Relaxed structures from a DFT study of interstitial Cr in BaTiO3 (R3m)

They can include metastable forms and reference structures, such as a clean host or a free molecule. Learned potentials proposed many of the starting structures, and made any amorphous part.

A periodic cell (12 Ba, 1 Cr, 36 O and 12 Ti atoms, charge +6), relaxed in DD-RSH-CAM:
61
Lattice="-5.6797 6.5584 -4.6628 2.8399 8.198 4.6628 5.6797 6.5584 -4.6628" pbc="T T T"
O 1.549 12.29 -6.934
O 1.405 17.123 -6.886
O -1.347 11.64 -6.669
Ti 2.882 8.494 -5.865
Ti 0.378 12.919 -5.75
O 1.432 9.028 -4.69
Ba 2.949 11.581 -4.652
O 1.354 13.966 -4.718
O 1.42 18.712 -4.654
O -2.769 6.601 -4.636
Ba 0.05 6.644 -4.615
O -1.367 9.079 -4.635
O 4.181 9.141 -4.63
O 0.08 11.477 -4.581
O 4.244 13.986 -4.648
O 2.885 16.342 -4.584
Ba -2.97 11.255 -4.464
O 3.293 6.451 -3.833
Ti 5.619 9.974 -3.671
Ti -0.156 9.852 -3.613
Ti 2.981 14.908 -3.471
Ba 0.009 3.322 -2.352
O 5.111 7.533 -2.359
Ba -2.824 8.204 -2.381
Ba 2.59 8.841 -2.369
Ba -0.047 13.083 -2.362
Ba 2.994 17.908 -2.392
O -2.773 3.305 -2.286
O 0.017 8.283 -2.286
O -1.444 10.634 -2.326
O -2.88 12.979 -2.266
Ba 5.674 13.143 -2.331
O 2.87 13.216 -2.298
O -1.342 15.478 -2.302
O 1.415 15.579 -2.317
O 4.292 15.577 -2.304
O -1.146 5.844 -2.229
O 4.235 10.781 -2.228
O 1.46 10.914 -2.199
Cr 3.598 6.467 -2.059
O 1.971 6.076 -1.922
Ti 0.018 16.222 -1.363
Ti -2.911 11.421 -1.31
Ti 2.822 11.744 -1.288
Ti -0.11 6.813 -1.113
O 3.85 7.036 -0.488
Ba 5.59 9.676 -0.103
Ba -2.751 14.744 -0.06
Ba 0 9.983 -0.039
O 4.287 12.427 0.05
O 0.03 4.931 0.077
O -1.283 12.376 0.071
O 1.484 12.414 0.071
O 1.233 2.464 0.158
O 1.297 7.506 0.185
O 2.844 9.742 0.196
Ti 5.749 12.678 1.015
Ti 0.048 13.171 0.972
Ti 2.55 8.318 1.224
O 5.579 11.352 2.292
O 1.403 9.042 2.486

A periodic cell (12 Ba, 1 Cr, 36 O and 12 Ti atoms, charge +5, net moment 1 μB), relaxed in DD-RSH-CAM:
61
Lattice="-5.6797 6.5584 -4.6628 2.8399 8.198 4.6628 5.6797 6.5584 -4.6628" pbc="T T T"
Ba 0.048 13.083 -9.244
O 2.787 9.843 -6.929
O 1.2 12.324 -6.859
Ba -0.018 9.856 -6.83
Ti -2.843 8.137 -5.555
Ti 0.186 13.108 -5.563
O 4.227 8.94 -4.727
O -2.876 6.604 -4.625
O -1.486 8.991 -4.644
Ba 2.881 11.428 -4.632
O 1.447 13.915 -4.629
Ba 0.069 16.358 -4.592
O 2.839 16.416 -4.572
O 1.449 18.833 -4.564
O -4.264 8.904 -4.511
O 1.382 9.013 -4.54
O 0.042 11.466 -4.528
O -1.344 13.945 -4.508
Ba -2.499 11.342 -4.049
Ti -2.788 4.801 -3.403
Ti 5.829 9.655 -3.355
Ti 0.244 9.791 -3.427
Ti 2.859 14.787 -3.25
O 1.042 5.729 -2.81
Ba 5.787 13.077 -2.461
O 4.251 10.696 -2.411
O -0.065 8.222 -2.284
Ba 2.943 8.244 -2.341
O 5.639 8.215 -2.274
O 1.451 10.633 -2.301
O 7.007 10.59 -2.332
O 2.838 13.162 -2.322
O -1.405 15.614 -2.286
O 1.401 15.616 -2.308
O 4.205 15.57 -2.317
O -1.571 5.786 -2.232
Ba -2.881 8.196 -2.222
Ba 0.122 13.088 -2.163
O 2.422 3.677 -2.059
O 3.536 5.738 -2.138
O -1.417 10.69 -2.044
Cr 1.854 5.319 -1.531
Ti -0.298 6.723 -1.22
Ti 3.027 11.335 -1.226
Ti 5.851 16.354 -1.197
Ti -2.663 11.366 -0.858
O 1.598 6.877 -0.552
O 0.432 4.843 -0.466
O 2.9 9.868 -0.088
O 4.343 12.224 -0.117
O 5.716 14.683 -0.093
Ba 2.746 14.813 -0.111
Ba 0.098 9.832 0.049
O -1.332 7.356 0.062
O -1.459 12.296 0.148
O 1.302 12.36 0.171
Ti 5.714 13.09 0.793
Ti 3.143 8.156 1.328
O 1.358 9.014 2.292
Ba 2.735 11.321 2.254
O 2.856 6.689 2.356

A periodic cell (12 Ba, 1 Cr, 36 O and 12 Ti atoms, charge +4, net moment 2 μB), relaxed in DD-RSH-CAM:
61
Lattice="-5.6797 6.5584 -4.6628 2.8399 8.198 4.6628 5.6797 6.5584 -4.6628" pbc="T T T"
O -2.841 9.744 -6.863
O 2.851 9.827 -6.913
O -1.413 12.238 -6.946
O 1.408 12.259 -6.934
O -0.003 14.617 -6.829
Ti 0.061 13.055 -5.947
Ba 2.847 11.497 -4.658
O 4.236 13.972 -4.664
O -1.382 9.007 -4.572
O 1.4 9.036 -4.603
O 4.281 9.067 -4.552
O -0.005 11.4 -4.592
Ba -2.837 11.497 -4.633
O 1.475 13.85 -4.559
O 2.793 16.301 -4.557
O -2.839 6.474 -4.519
O 2.849 6.479 -4.519
O -4.279 9.043 -4.524
O -1.503 13.871 -4.52
Ba -0.021 15.87 -4.33
Ti 0.006 9.821 -3.681
Ti 5.678 9.861 -3.681
Ti 2.838 14.783 -3.604
Ti -2.829 5.009 -3.53
Ti 2.833 5.127 -3.376
Ba 5.679 13.557 -2.652
Ba 2.817 17.999 -2.363
O -1.395 5.747 -2.285
O 1.418 5.722 -2.297
O 0.01 8.134 -2.273
Ba -2.858 8.234 -2.328
Ba 2.863 8.262 -2.312
Ba -0.002 13.084 -2.317
O 4.295 15.643 -2.274
O -1.5 10.678 -2.239
O 1.503 10.677 -2.241
O -2.893 13.06 -2.208
O 2.893 13.051 -2.227
O 1.402 15.538 -2.214
O -1.377 15.562 -2.165
O 4.421 10.738 -2.086
O 6.947 10.74 -2.087
Ti -0.06 6.624 -1.322
Ti 5.671 16.517 -1.289
Ti -2.669 11.577 -1.2
Ti 2.676 11.57 -1.203
Ti 0.005 16.433 -1.222
Cr 5.688 11.494 -1.056
Ba 0.005 9.891 -0.056
Ba 2.852 14.793 -0.051
Ba -0.007 0.046 -0.032
O 1.456 7.435 0.027
O 4.424 12.206 -0.004
O 6.947 12.193 -0.001
O 0.009 4.878 0.104
O 2.885 9.771 0.115
O -1.438 12.288 0.056
O 1.445 12.295 0.055
Ti 2.816 8.213 1.046
Ba 2.864 11.46 2.309
O 1.379 9.095 2.423

A periodic cell (12 Ba, 1 Cr, 36 O and 12 Ti atoms, charge +3, net moment 3 μB), relaxed in DD-RSH-CAM:
61
Lattice="-5.6797 6.5584 -4.6628 2.8399 8.198 4.6628 5.6797 6.5584 -4.6628" pbc="T T T"
Ba 0.079 9.849 -7.001
O -2.748 9.787 -6.941
O 1.304 12.359 -6.856
O 2.985 9.908 -6.791
Ti -0.102 13.057 -5.968
O 4.28 9.08 -4.657
Ba -2.847 11.426 -4.713
Ba 0.057 16.356 -4.711
O -2.779 6.517 -4.573
O 2.889 6.57 -4.639
O -1.433 9.005 -4.576
O -0.123 11.48 -4.595
O 2.84 16.424 -4.581
O 1.434 18.902 -4.61
O 1.305 9.1 -4.533
O 4.181 14.003 -4.54
O 1.424 14.069 -4.52
Ba 2.374 11.77 -4.37
Ti -0.063 9.774 -3.605
Ti 2.877 14.858 -3.617
Ti 5.822 9.696 -3.448
Ba 2.835 8.261 -2.405
Ba 5.65 13.055 -2.399
O 1.365 5.786 -2.261
O 4.254 5.773 -2.31
Ba -2.818 8.124 -2.304
O -0.036 8.163 -2.263
O 5.632 8.206 -2.312
O 7.08 10.643 -2.312
O -2.837 13.047 -2.281
Ba -0.032 13.137 -2.331
O -1.305 15.539 -2.272
O -1.43 5.669 -2.163
O -1.493 10.659 -2.237
O 1.42 10.703 -2.206
O 4.186 10.687 -2.246
O 2.835 13.074 -2.183
O 1.465 15.611 -2.202
O 4.332 15.649 -2.247
Ti 0.133 6.62 -1.273
Ti -2.788 11.468 -1.295
Ti 2.854 11.466 -1.288
Ti 0.15 16.346 -1.262
Ti 5.761 16.2 -1.24
Cr -1.407 4.088 -1.08
Ba -2.757 14.736 -0.069
O -0.131 4.829 -0.03
O 1.406 7.326 0.037
O 4.191 7.362 0.034
Ba 0.031 9.839 -0.023
Ba 2.9 14.711 -0.015
O 1.373 2.47 0.104
O 2.85 9.709 0.064
O -1.34 12.309 0.084
O 1.428 12.299 0.137
O 4.39 12.323 0.066
Ti 2.876 8.107 1.008
Ti 0.075 13.11 1.004
Ti 5.804 13.077 1.013
Ba 3.263 11.225 2.023
O 1.399 9.011 2.387

A periodic cell (12 Ba, 1 Cr, 36 O and 12 Ti atoms, charge +2, net moment 4 μB), relaxed in DD-RSH-CAM:
61
Lattice="-5.6797 6.5584 -4.6628 2.8399 8.198 4.6628 5.6797 6.5584 -4.6628" pbc="T T T"
Ba -0.06 9.859 -6.952
O -2.862 9.787 -6.906
O -1.311 12.272 -6.863
O 0.074 14.693 -6.875
O 2.804 9.803 -6.813
O 1.445 12.325 -6.824
Ti 0.109 13.069 -5.894
Ba -0.003 6.564 -4.652
Ba -2.789 11.478 -4.689
O 2.832 6.446 -4.562
O 4.36 9.056 -4.56
Ba 2.865 11.442 -4.636
O -2.865 6.586 -4.532
O -1.368 9.041 -4.541
O 1.406 9.021 -4.486
O 0.034 11.427 -4.517
O 1.393 13.918 -4.518
O 4.134 14.007 -4.492
O 2.701 16.374 -4.531
Ti 0.033 9.809 -3.609
Ti 5.765 9.858 -3.63
Ti 2.75 14.704 -3.572
Ba 3.226 7.965 -2.585
Ba 5.652 13.182 -2.371
Ba -2.801 8.221 -2.305
O 7.073 10.705 -2.261
Ba -0.006 13.054 -2.276
O 1.373 5.743 -2.234
O -1.38 5.792 -2.206
O 0.027 8.207 -2.155
O 4.192 10.702 -2.22
O 2.79 13.077 -2.202
O -1.437 15.575 -2.23
O 1.327 15.583 -2.189
O 4.24 15.621 -2.158
O 1.41 10.627 -2.138
O -1.55 10.724 -2.149
Ti 0.031 6.441 -1.251
Ti -2.955 11.477 -1.284
Ti 0.002 16.388 -1.263
Ti 2.916 11.508 -1.243
Ti 5.666 16.389 -1.245
Cr 1.428 9.005 -1.043
Ba 5.651 9.789 -0.018
Ba -2.815 14.735 -0.007
O 1.406 2.523 0.098
O 0.016 4.93 0.075
O 1.439 7.42 0.086
O 2.797 9.787 0.1
O 4.243 12.272 0.087
O 7.013 12.288 0.083
O 4.2 7.393 0.158
O -1.444 12.424 0.174
O 1.316 12.364 0.167
Ba -0.46 10.099 0.307
Ti 5.66 13.021 1.034
Ti -0.003 13.212 1.088
Ti 2.933 8.121 1.19
Ba 2.783 11.43 2.305
O 2.779 6.57 2.419
O 1.327 9.054 2.467

A periodic cell (12 Ba, 36 O and 12 Ti atoms), relaxed in DD-RSH-CAM:
60
Lattice="-5.6797 6.5584 -4.6628 2.8399 8.198 4.6628 5.6797 6.5584 -4.6628" pbc="T T T"
Ba 0.055 13.109 -9.233
O 2.809 9.911 -6.97
Ba 0.058 9.818 -6.9
O 1.353 12.35 -6.897
Ti -2.705 8.14 -5.696
Ti 2.977 8.138 -5.699
Ti 0.14 13.056 -5.704
Ba 0.055 6.549 -4.572
O -2.869 6.633 -4.637
O 2.808 6.632 -4.636
O -1.49 9.024 -4.638
O 4.197 9.024 -4.637
O 1.355 9.073 -4.563
Ba -2.781 11.464 -4.572
O -0.03 11.548 -4.636
Ba 2.902 11.464 -4.572
O 1.349 13.942 -4.64
O 4.19 13.991 -4.563
Ba 0.058 16.381 -4.564
O 2.809 16.481 -4.644
Ti -2.701 4.853 -3.375
Ti 2.983 4.858 -3.376
Ti 0.143 9.784 -3.369
Ti 5.817 9.78 -3.367
Ti 2.974 14.698 -3.363
O 2.81 3.355 -2.305
O -1.487 5.746 -2.309
O 4.196 5.741 -2.306
O -0.031 8.276 -2.31
O 5.652 8.275 -2.303
O 1.358 10.669 -2.306
O 7.037 10.659 -2.308
O 2.809 13.195 -2.305
O 4.195 15.583 -2.305
Ba 0.055 3.262 -2.24
O 1.35 5.794 -2.232
Ba -2.78 8.184 -2.233
Ba 2.898 8.183 -2.245
O -1.485 10.716 -2.238
O 4.197 10.71 -2.233
Ba 0.055 13.109 -2.245
Ba 5.741 13.101 -2.245
O 1.356 15.626 -2.242
Ti 0.136 6.492 -1.04
Ti -2.697 11.421 -1.043
Ti 2.976 11.416 -1.039
O -0.027 4.992 0.025
O 1.358 7.385 0.024
O 2.811 9.914 0.023
O -1.482 12.309 0.025
O 4.194 12.299 0.026
O 1.357 2.512 0.096
O 4.186 7.432 0.093
Ba 0.052 9.817 0.089
O 1.353 12.347 0.094
O 7.034 12.353 0.095
Ti 2.979 8.136 1.293
O 2.811 6.633 2.363
O 4.191 9.023 2.359
O 1.35 9.071 2.429

A periodic cell (12 Ba, 1 Cr, 36 O and 12 Ti atoms, charge +6), relaxed in HSE06:
61
Lattice="-5.6797 6.5584 -4.6628 2.8399 8.198 4.6628 5.6797 6.5584 -4.6628" pbc="T T T"
O 1.536 12.284 -6.953
O 1.411 17.119 -6.867
O -1.367 11.687 -6.594
Ti 2.88 8.48 -5.882
Ti 0.401 12.917 -5.746
Ba -0.045 16.246 -4.76
Ba 0.086 6.63 -4.652
O 1.449 9.012 -4.747
O -1.4 9.066 -4.662
Ba 2.959 11.574 -4.661
O 1.405 13.955 -4.701
O -2.793 6.593 -4.645
O 4.203 9.093 -4.634
O 0.078 11.48 -4.571
O 2.907 16.324 -4.585
O 1.422 18.725 -4.615
Ba -2.988 11.281 -4.458
O 3.203 6.436 -3.84
Ti -0.205 9.868 -3.589
Ti 5.627 9.957 -3.646
Ti 3.062 14.859 -3.518
Ba -2.815 8.193 -2.375
Ba 2.582 8.84 -2.443
Ba -0.03 13.098 -2.36
Ba 2.975 17.906 -2.394
O -2.76 3.304 -2.307
Ba 0.017 3.338 -2.332
O -1.196 5.818 -2.27
O 0.013 8.264 -2.33
O -1.418 10.612 -2.344
Ba 5.713 13.131 -2.319
O 2.886 13.201 -2.301
O -1.384 15.472 -2.35
O 1.397 15.594 -2.293
O 4.325 15.555 -2.312
O 5.094 7.583 -2.218
O 4.253 10.755 -2.245
O 1.45 10.906 -2.221
O -2.862 12.955 -2.222
Cr 3.562 6.521 -2.032
O 1.783 6.079 -1.919
Ti -2.907 11.443 -1.263
Ti 2.829 11.716 -1.286
Ti 0.062 16.253 -1.328
Ti -0.044 6.726 -1.245
O 3.588 7.202 -0.337
O -1.349 7.418 0.023
Ba 0.026 9.966 -0.046
O 4.284 12.407 0.038
Ba -2.787 14.761 -0.039
O 0.02 4.902 0.068
O -1.299 12.348 0.057
O 1.483 12.412 0.054
O 1.246 2.436 0.184
O 1.326 7.481 0.172
O 2.842 9.837 0.155
Ti 5.717 12.716 1.037
Ti 0.046 13.153 0.958
Ti 2.745 8.415 1.219
O 5.564 11.364 2.331
O 1.437 9.018 2.423

A periodic cell (12 Ba, 1 Cr, 36 O and 12 Ti atoms, charge +2, net moment 4 μB), relaxed in HSE06:
61
Lattice="-5.6797 6.5584 -4.6628 2.8399 8.198 4.6628 5.6797 6.5584 -4.6628" pbc="T T T"
Ba 0.038 9.861 -6.964
O -2.772 9.782 -6.879
O 1.4 17.214 -6.896
O 2.863 9.856 -6.814
O 1.3 12.361 -6.82
Ti -0.104 13.112 -5.94
Ba 0.023 16.376 -4.673
Ba 0.021 6.526 -4.632
O 2.855 6.57 -4.581
O 4.267 9.058 -4.575
O -2.814 6.513 -4.518
O -1.449 9.002 -4.516
O 1.305 9.085 -4.498
O -0.135 11.464 -4.533
O 4.162 13.994 -4.504
O 1.386 14.059 -4.496
O 2.814 16.42 -4.531
Ba 2.389 11.733 -4.359
Ti -0.081 9.788 -3.569
Ti 2.838 14.838 -3.575
Ti 5.769 9.764 -3.475
Ba 2.811 8.256 -2.361
Ba 5.629 13.077 -2.352
O 4.233 5.786 -2.257
Ba -2.846 8.139 -2.276
Ba -0.056 13.134 -2.287
O 1.354 5.775 -2.221
O -0.048 8.157 -2.202
O 5.621 8.214 -2.249
O -1.505 10.662 -2.19
O 1.396 10.7 -2.165
O 4.17 10.693 -2.209
O -2.86 13.069 -2.239
O 2.802 13.089 -2.158
O -1.321 15.55 -2.207
O 1.443 15.601 -2.165
O 4.297 15.628 -2.204
O -1.439 5.707 -2.139
Ti -2.834 11.467 -1.259
Ti 0.073 6.582 -1.235
Ti 2.827 11.47 -1.246
Ti 0.102 16.348 -1.233
Ti 5.711 16.285 -1.241
Cr -1.408 4.085 -1.041
Ba 2.814 4.876 -0.014
Ba -0.002 9.841 0.018
Ba -2.795 14.755 -0.022
O 1.36 2.477 0.146
O -0.045 4.881 0.099
O 1.404 7.354 0.093
O 4.182 7.37 0.087
O 2.833 9.731 0.093
O -1.376 12.316 0.12
O 4.354 12.331 0.092
O 7.091 12.354 0.1
O 1.408 12.3 0.173
Ti 2.825 8.108 1.043
Ti 5.761 13.128 1.039
Ti 0.031 13.088 1.065
Ba 3.218 11.25 2.073
O 1.38 9.028 2.43

A periodic cell (12 Ba, 1 Cr, 36 O and 12 Ti atoms, charge +6), relaxed in DD-RSH-CAM:
61
Lattice="-5.6797 6.5584 -4.6628 2.8399 8.198 4.6628 5.6797 6.5584 -4.6628" pbc="T T T"
O 1.544 12.277 -6.966
O 1.402 17.128 -6.87
O -1.392 11.683 -6.546
Ti 2.887 8.497 -5.913
Ti 0.416 12.887 -5.749
O 1.463 9.005 -4.761
Ba -0.038 16.221 -4.78
O -2.797 6.596 -4.661
Ba 0.095 6.637 -4.662
O -1.396 9.064 -4.667
Ba 2.967 11.575 -4.661
O 1.413 13.93 -4.717
O 4.195 9.103 -4.642
O 0.101 11.461 -4.571
O 2.907 16.321 -4.589
O 1.43 18.708 -4.613
Ba -3.003 11.269 -4.433
O 3.204 6.39 -3.775
Ti 5.614 9.983 -3.655
Ti -0.206 9.858 -3.601
Ti 3.07 14.858 -3.524
Ba 2.591 8.845 -2.455
Ba -2.828 8.205 -2.389
O -1.417 10.61 -2.356
Ba -0.032 13.086 -2.37
O -1.381 15.469 -2.354
Ba 2.975 17.906 -2.397
O -2.754 3.318 -2.325
Ba 0.02 3.35 -2.336
O -1.195 5.837 -2.279
O 0.012 8.274 -2.337
O 4.253 10.759 -2.251
Ba 5.719 13.132 -2.312
O 2.906 13.207 -2.304
O 1.4 15.585 -2.303
O 4.328 15.568 -2.331
O 5.076 7.528 -2.172
O 1.476 10.912 -2.21
O -2.873 12.946 -2.205
Cr 3.544 6.506 -1.981
O 1.765 6.102 -1.871
Ti -0.055 6.739 -1.253
Ti -2.909 11.436 -1.265
Ti 2.84 11.724 -1.285
Ti 0.069 16.24 -1.346
O 3.551 7.204 -0.299
Ba 0.028 9.985 -0.06
O -1.35 7.428 0.014
O 1.487 12.428 0.044
O 4.301 12.4 0.038
Ba -2.795 14.775 -0.037
O 0.009 4.92 0.068
O -1.291 12.353 0.051
O 1.218 2.449 0.199
O 1.284 7.518 0.186
O 2.845 9.838 0.163
Ti 0.045 13.163 0.947
Ti 5.733 12.689 1.038
Ti 2.762 8.425 1.214
O 5.571 11.345 2.324
O 1.442 9.031 2.417

A periodic cell (12 Ba, 1 Cr, 36 O and 12 Ti atoms, charge +5, atomic moments summing to 0.9 μB), relaxed in r2SCAN:
61
Lattice="-5.6797 6.5584 -4.6628 2.8399 8.198 4.6628 5.6797 6.5584 -4.6628" pbc="T T T"
Ba 0.031 13.098 -9.255
O 2.785 9.843 -6.951
Ba -0.026 9.856 -6.859
O 1.247 12.313 -6.913
Ti -2.851 8.161 -5.588
Ti 0.148 13.105 -5.62
O 4.246 8.977 -4.716
O -2.869 6.585 -4.625
O -1.447 8.984 -4.629
O 1.414 8.992 -4.576
Ba 2.868 11.439 -4.627
O 0.054 11.459 -4.568
O 1.433 13.917 -4.637
O 4.319 13.916 -4.591
Ba 0.029 16.355 -4.6
O 2.835 16.396 -4.584
O 1.456 18.82 -4.554
O -4.249 8.932 -4.525
O -1.364 13.928 -4.522
Ba -2.492 11.32 -4.052
Ti 5.795 9.709 -3.367
Ti 0.216 9.783 -3.444
Ti 2.839 14.794 -3.286
O 1.078 5.775 -2.787
O 4.269 10.706 -2.398
Ba 5.763 13.079 -2.423
O -0.027 8.209 -2.284
O 5.631 8.213 -2.287
Ba 2.933 8.265 -2.342
O 1.446 10.638 -2.304
O 7.039 10.612 -2.285
O 2.83 13.149 -2.314
O 1.384 15.63 -2.326
O 4.222 15.578 -2.312
O -1.531 5.757 -2.248
Ba -2.883 8.18 -2.233
Ba 0.089 13.102 -2.198
O 3.624 5.743 -2.092
O -1.366 10.64 -2.067
O 2.47 3.658 -2.043
Cr 1.894 5.339 -1.478
Ti -0.281 6.708 -1.205
Ti 2.96 11.372 -1.195
Ti 5.804 16.375 -1.185
Ti -2.69 11.374 -0.918
O 1.618 6.91 -0.458
O 0.431 4.846 -0.401
O 2.868 9.844 -0.067
O 4.317 12.231 -0.067
O 5.713 14.705 -0.057
Ba 2.747 14.804 -0.113
Ba 0.081 9.816 0.058
O -1.443 12.292 0.116
O 1.358 12.328 0.107
Ti 5.72 13.09 0.836
Ti 0.042 13.013 1.218
Ti 3.069 8.143 1.313
O 1.37 8.984 2.296
Ba 2.733 11.335 2.268
O 2.847 6.631 2.403
O 4.253 9.046 2.377

A periodic cell (12 Ba, 1 Cr, 36 O and 12 Ti atoms, charge +2, net moment 4 μB), relaxed in DD-RSH-CAM:
61
Lattice="-5.6797 6.5584 -4.6628 2.8399 8.198 4.6628 5.6797 6.5584 -4.6628" pbc="T T T"
Ba 0.045 9.867 -6.966
O -2.769 9.771 -6.873
O 1.399 17.214 -6.894
O 2.869 9.843 -6.815
O 1.284 12.369 -6.809
Ti -0.12 13.121 -5.948
Ba 0.021 16.377 -4.671
Ba 0.025 6.526 -4.635
O 2.858 6.569 -4.589
O 4.278 9.057 -4.575
O -2.804 6.503 -4.515
O -1.449 9 -4.516
O 1.291 9.091 -4.49
O -0.141 11.458 -4.529
O 4.153 14.004 -4.498
O 1.393 14.068 -4.486
O 2.813 16.423 -4.532
Ba 2.377 11.743 -4.357
Ti -0.09 9.789 -3.571
Ti 2.836 14.85 -3.574
Ti 5.771 9.761 -3.475
Ba 2.807 8.266 -2.372
Ba 5.621 13.07 -2.361
O 4.23 5.789 -2.264
Ba -2.847 8.133 -2.275
Ba -0.062 13.137 -2.29
O 1.352 5.785 -2.22
O -0.051 8.155 -2.201
O 5.615 8.213 -2.246
O -1.514 10.663 -2.19
O 1.402 10.705 -2.163
O 4.165 10.693 -2.197
O -2.861 13.062 -2.244
O 2.802 13.078 -2.153
O -1.306 15.556 -2.198
O 1.452 15.603 -2.164
O 4.303 15.63 -2.204
O -1.431 5.709 -2.136
Ti -2.842 11.464 -1.266
Ti 5.717 16.278 -1.251
Ti 0.075 6.587 -1.241
Ti 2.823 11.472 -1.246
Ti 0.115 16.349 -1.232
Cr -1.415 4.087 -1.041
Ba 2.81 4.872 -0.02
Ba -0.006 9.844 0.012
Ba -2.785 14.754 -0.03
O -0.043 4.868 0.103
O 1.403 7.352 0.087
O 4.175 7.367 0.084
O 2.831 9.721 0.104
O -1.364 12.32 0.121
O 4.362 12.336 0.103
O 7.091 12.359 0.097
O 1.36 2.475 0.161
O 1.411 12.297 0.174
Ti 2.815 8.1 1.035
Ti 5.769 13.138 1.03
Ti 0.04 13.084 1.057
Ba 3.229 11.244 2.077
O 1.377 9.019 2.428

A periodic cell (12 Ba, 1 Cr, 36 O and 12 Ti atoms, charge +5, atomic moments summing to 0.9 μB), relaxed in r2SCAN:
61
Lattice="-5.6797 6.5584 -4.6628 2.8399 8.198 4.6628 5.6797 6.5584 -4.6628" pbc="T T T"
O 1.504 12.345 -6.907
O 0.019 14.81 -6.912
O -2.482 10.334 -6.71
O 1.393 17.209 -6.738
Ti 2.74 8.238 -5.795
Ti 0.293 13.266 -5.849
Ti -2.897 8.115 -5.668
O -0.465 11.528 -5.059
O 1.416 9.033 -4.684
O 4.24 13.89 -4.656
O -2.827 6.575 -4.64
Ba -0.049 6.551 -4.587
O -4.275 8.984 -4.608
O 4.248 8.991 -4.591
Ba 2.805 11.451 -4.62
O 2.853 16.402 -4.589
O 1.394 18.837 -4.618
O -1.426 8.992 -4.52
O 1.363 13.934 -4.549
Ba -3.185 11.296 -4.068
Ti 5.481 9.762 -3.451
Ti -0.153 9.702 -3.376
Ti 2.787 14.75 -3.261
O 4.541 5.96 -2.759
Ba 2.731 8.331 -2.362
O 1.39 10.744 -2.353
O -2.798 3.298 -2.288
Ba 0.023 3.268 -2.269
O -1.287 5.737 -2.299
Ba -2.817 8.176 -2.254
O 0.014 8.217 -2.302
O 4.228 10.667 -2.311
Ba -0.098 13.106 -2.31
Ba 5.601 13.094 -2.304
O 2.829 13.164 -2.281
O 1.477 15.615 -2.267
O 4.283 15.574 -2.298
O -1.277 15.717 -2.311
Ba 2.921 17.965 -2.29
O -1.408 10.646 -2.243
O 1.984 5.818 -2.081
Cr 3.722 5.485 -1.463
Ti 2.701 11.383 -1.162
Ti -0.156 6.531 -0.991
Ti -2.886 11.347 -0.948
O 3.982 7.023 -0.417
Ba 5.622 9.829 0.049
O 2.812 9.858 -0.047
O 1.391 12.304 0.029
O 5.627 14.75 -0.028
O -0.062 4.897 0.056
O 1.319 7.394 0.106
Ba -0.039 9.821 0.052
O -1.411 12.315 0.104
O 4.221 12.289 0.092
Ti 5.61 13.107 0.876
Ti 2.602 8.172 1.193
Ti 0.032 13.011 1.163
O 2.865 6.7 2.312
O 1.434 9.056 2.333
Ba 2.916 8.224 4.496
